Relaxed structures: LiPt6Pd

A uniaxial stress strained LiPt6Pd along [001]. Positive strain is tensile. The atoms and the rest of the lattice relaxed, so that the only stress is the imposed one.

LiPt6Pd (P4/mmm), -1% uniaxial strain along [001], relaxed in PBE (GPAW):
{"group": "P4/mmm", "cell": {"a": 3.926, "c": 7.787}, "sites": [["Li", "1b", 0, 0, 0.5], ["Pd", "1a", 0, 0, 0], ["Pt", "1c", 0.5, 0.5, 0], ["Pt", "1d", 0.5, 0.5, 0.5], ["Pt", "4i", 0, 0.5, 0.258]]}

LiPt6Pd (P4/mmm), -2% uniaxial strain along [001], relaxed in PBE (GPAW):
{"group": "P4/mmm", "cell": {"a": 3.942, "c": 7.708}, "sites": [["Li", "1b", 0, 0, 0.5], ["Pd", "1a", 0, 0, 0], ["Pt", "1c", 0.5, 0.5, 0], ["Pt", "1d", 0.5, 0.5, 0.5], ["Pt", "4i", 0, 0.5, 0.2581]]}

LiPt6Pd (P4/mmm), -3% uniaxial strain along [001], relaxed in PBE (GPAW):
{"group": "P4/mmm", "cell": {"a": 3.958, "c": 7.629}, "sites": [["Li", "1b", 0, 0, 0.5], ["Pd", "1a", 0, 0, 0], ["Pt", "1c", 0.5, 0.5, 0], ["Pt", "1d", 0.5, 0.5, 0.5], ["Pt", "4i", 0, 0.5, 0.2582]]}

LiPt6Pd (P4/mmm), -3% uniaxial strain along [001], other dimensions held, relaxed in PBE (GPAW):
{"group": "P4/mmm", "cell": {"a": 3.912, "c": 7.629}, "sites": [["Li", "1b", 0, 0, 0.5], ["Pd", "1a", 0, 0, 0], ["Pt", "1c", 0.5, 0.5, 0], ["Pt", "1d", 0.5, 0.5, 0.5], ["Pt", "4i", 0, 0.5, 0.2586]]}
